Tetragonal MnCoP from first principles

This crystal was modelled from MnNiP (P4/nmm) by replacing Ni by Co.

How was it computed?
We optimised the atoms and lattice with plane-wave PBEsol in VASP, keeping the symmetry. For comparison we relaxed it with the machine-learned potential MACE-MPA-0.

Computing times, on virtual CPUs of a shared Intel Xeon server
Method | k-points | One run
PBEsol (VASP) | 12×12×7 | not given
r2SCAN+rVV10 (VASP) | 12×12×7 | not given
RPA@PBEsol (VASP) | n/a | not given
MACE-MPA-0 | n/a | under 1 s on 1 CPU
PBEsol+DMFT (w2dynamics) | 16×16×10 | 11 min on 8 CPUs
One run is the wall time to compute the 6-atom cell from scratch, at fixed geometry with those k-points, plus any analysis of its bands, orbitals and charges, which differs between methods. The RPA's time for a cell covers about twenty starts of its program, on the primitive cell and several k-meshes, which count as one run. DMFT's k-points and times are for primitive cells, which can have fewer atoms, and one run covers its bands and all the iterations of its loop.

The formation energy's elemental references include antiferromagnetic fcc Mn and orthorhombic P. The anisotropy is the energy with the spins across an axis, as a mean over such directions, less that with them along it. Here that axis is the crystal's main axis of symmetry. It is the spin-orbit part alone, with no dipolar or shape energy, for a perfectly ordered crystal at 0 K, from the magnetic force theorem on a finer k-mesh than the one listed (in the first method, 19×19×11). In tests on 17 metals, PBEsol gave the measured sign for 16, but came within a factor of two for only 10. Bulk MnCoP was computed with parallel spins. At its relaxed geometry under PBEsol, the lower of two antiparallel starts ends about 85 meV per magnetic atom higher, and no other order was tried.

Where are the atoms?
The crystal is tetragonal (P4/nmm). Its primitive cell in POSCAR format:
MnCoP
1.0
3.4098 0 0
0 3.4098 0
0 0 5.6978
P Mn Co
2 2 2
Direct
0.5 0 0.7546
0 0.5 0.2454
0.5 0 0.3593
0 0.5 0.6407
0 0 0
0.5 0.5 0

What does the calculation predict?
Formation energy (eV/atom): PBEsol gives −0.644, MACE-MPA-0 gives −0.557
Spin moment per atom (μB): PBEsol gives 0.89
Volume per atom (Å³): PBEsol gives 11.04, MACE-MPA-0 gives 11.82
Magnetocrystalline anisotropy (positive for an easy axis), in meV/atom: PBEsol gives −0.079

It has no band gap in PBEsol, and the states at the Fermi level are mainly Mn d and Co d. Dynamical mean-field theory (PBEsol+DMFT in w2dynamics; U = 7.3 eV and J = 0.88 eV on Co d; U = 6 eV and J = 0.76 eV on Mn d; a static U of 2 eV on P p) describes the paramagnet at 600 K. Such results depend on U and J, and some true Mott insulators stay metals. The paramagnet is a bad metal, in which d electrons of Mn scatter too strongly to form quasiparticles, so it has no mass enhancement. It has unscreened d moments of up to 2.4 μB.

What is known of its stability?
At 0 K, MACE-MPA-0 finds no imaginary vibration in a supercell of 48 atoms. The RPA's numerical error is about 5 meV per atom in a crystal with a clear gap and 15 in one without (40 in a magnetic metal), or at times three times that, so it doesn't resolve smaller differences. Its formation energies count from magnetic elements whose own energies can be 0.1 to 0.2 eV per atom off. In RPA@PBEsol (VASP), at the PBEsol geometry and so with some strain energy, this crystal's formation energy from the elements is −0.494 eV/atom.